Relaxed structures: WMo8

One point defect at a time was put into WMo8: Mo vacancy (next to 8 Mo); C interstitial; O interstitial. The perfect cell has 27 atoms. Its lattice was held, and the atoms relaxed.

A neutral Mo vacancy (next to 8 Mo) in WMo8 (I4/mmm), 27-atom cell, relaxed in r2SCAN:
{"group": "Imm2", "cell": {"a": 9.459, "b": 9.46, "c": 9.459}, "sites": [["Mo", "2b", 0, 0.5, 0.3352], ["Mo", "4c", 0.1674, 0, 0.4993], ["Mo", "4c", 0.1675, 0, 0.834], ["Mo", "4c", 0.1683, 0, 0.1667], ["Mo", "4d", 0, 0.1675, 0.3342], ["Mo", "4d", 0, 0.1686, 0.6667], ["Mo", "8e", 0.1665, 0.3334, 0.5], ["Mo", "8e", 0.1666, 0.3335, 0.8332], ["Mo", "8e", 0.1675, 0.3326, 0.1668], ["W", "2b", 0, 0.5, 0.9983], ["W", "4d", 0, 0.1675, 0.9992]]}

A neutral Mo vacancy (next to 8 Mo) in WMo8 (I4/mmm), 27-atom cell, relaxed in PBEsol:
{"group": "Imm2", "cell": {"a": 9.396, "b": 9.401, "c": 9.396}, "sites": [["Mo", "2b", 0, 0.5, 0.3353], ["Mo", "4c", 0.1673, 0, 0.4993], ["Mo", "4c", 0.1676, 0, 0.8339], ["Mo", "4c", 0.1684, 0, 0.1668], ["Mo", "4d", 0, 0.1675, 0.3343], ["Mo", "4d", 0, 0.1686, 0.6666], ["Mo", "8e", 0.1662, 0.3337, 0.5003], ["Mo", "8e", 0.1665, 0.3338, 0.8328], ["Mo", "8e", 0.1676, 0.3326, 0.1669], ["W", "2b", 0, 0.5, 0.9982], ["W", "4d", 0, 0.1675, 0.9992]]}

A neutral C interstitial in WMo8 (I4/mmm), 27-atom cell, relaxed in r2SCAN:
{"group": "Imm2", "cell": {"a": 9.459, "b": 9.46, "c": 9.459}, "sites": [["C", "2b", 0, 0.5, 0.1636], ["Mo", "2a", 0, 0, 0.329], ["Mo", "2a", 0, 0, 0.6633], ["Mo", "4c", 0.1685, 0.5, 0.83], ["Mo", "4c", 0.1687, 0.5, 0.4977], ["Mo", "4c", 0.2042, 0.5, 0.163], ["Mo", "4d", 0, 0.3348, 0.6637], ["Mo", "4d", 0, 0.3374, 0.327], ["Mo", "8e", 0.1632, 0.1701, 0.4936], ["Mo", "8e", 0.1634, 0.1699, 0.8337], ["Mo", "8e", 0.1686, 0.1661, 0.1637], ["W", "2a", 0, 0, 0.9986], ["W", "4d", 0, 0.3369, 0.001]]}

A neutral C interstitial in WMo8 (I4/mmm), 27-atom cell, relaxed in PBEsol:
{"group": "Imm2", "cell": {"a": 9.396, "b": 9.401, "c": 9.396}, "sites": [["C", "2b", 0, 0.5, 0.1641], ["Mo", "2a", 0, 0, 0.3289], ["Mo", "2a", 0, 0, 0.6632], ["Mo", "4c", 0.1686, 0.5, 0.8299], ["Mo", "4c", 0.1686, 0.5, 0.4976], ["Mo", "4c", 0.2054, 0.5, 0.163], ["Mo", "4d", 0, 0.3351, 0.6636], ["Mo", "4d", 0, 0.3381, 0.3264], ["Mo", "8e", 0.163, 0.1703, 0.4933], ["Mo", "8e", 0.1633, 0.1701, 0.8338], ["Mo", "8e", 0.1688, 0.1662, 0.1638], ["W", "2a", 0, 0, 0.9988], ["W", "4d", 0, 0.3375, 0.0017]]}

A neutral O interstitial in WMo8 (I4/mmm), 27-atom cell, relaxed in r2SCAN:
28
Lattice="4.7293 4.7293 4.7302 -4.7293 4.7293 4.7302 -4.7293 -4.7293 4.7302" pbc="T T T"
Mo -3.108 0.05 3.167
Mo -4.679 -1.538 4.73
Mo -4.641 1.558 4.73
Mo -1.521 1.626 4.73
O 3.209 3.713 4.73
Mo -6.247 -3.073 6.334
Mo -6.247 0.035 6.308
Mo -3.108 0.05 6.294
Mo -3.097 3.192 6.307
Mo 0.052 3.192 6.308
Mo -6.25 3.127 6.559
Mo -7.826 -1.538 7.883
Mo -4.677 -1.538 7.882
Mo -7.823 1.61 7.908
Mo -4.67 1.607 7.908
Mo -1.518 1.657 7.857
W -4.662 4.781 7.897
Mo -1.518 4.765 7.882
Mo -6.252 0.03 9.46
W -9.333 0.086 9.46
Mo -3.181 0.084 9.46
Mo -6.25 3.199 9.46
Mo -3.089 3.193 9.46
Mo -3.123 6.299 9.46
Mo -7.823 1.61 11.012
Mo -4.67 1.607 11.012
W -4.662 4.781 11.024
Mo -6.25 3.127 12.362

A neutral O interstitial in WMo8 (I4/mmm), 27-atom cell, relaxed in PBEsol:
28
Lattice="4.698 4.698 4.7004 -4.698 4.698 4.7004 -4.698 -4.698 4.7004" pbc="T T T"
Mo -3.087 0.045 3.143
Mo -4.645 -1.528 4.7
Mo -4.615 1.547 4.7
Mo -1.512 1.609 4.7
O 3.183 3.771 4.7
Mo -6.206 -3.054 6.292
Mo -6.205 0.03 6.269
Mo -3.087 0.045 6.258
Mo -3.075 3.164 6.269
Mo 0.053 3.166 6.27
Mo -6.208 3.102 6.495
Mo -7.774 -1.534 7.833
Mo -4.646 -1.532 7.831
Mo -1.508 1.644 7.809
W -4.632 4.745 7.843
Mo -1.507 4.728 7.833
Mo -7.766 1.599 7.854
Mo -4.643 1.593 7.855
Mo -6.21 0.026 9.401
W -9.24 0.089 9.401
Mo -3.193 0.086 9.401
Mo -6.209 3.176 9.401
Mo -3.07 3.17 9.401
Mo -3.097 6.256 9.401
Mo -7.766 1.599 10.947
Mo -4.642 1.593 10.947
W -4.632 4.745 10.959
Mo -6.208 3.102 12.307
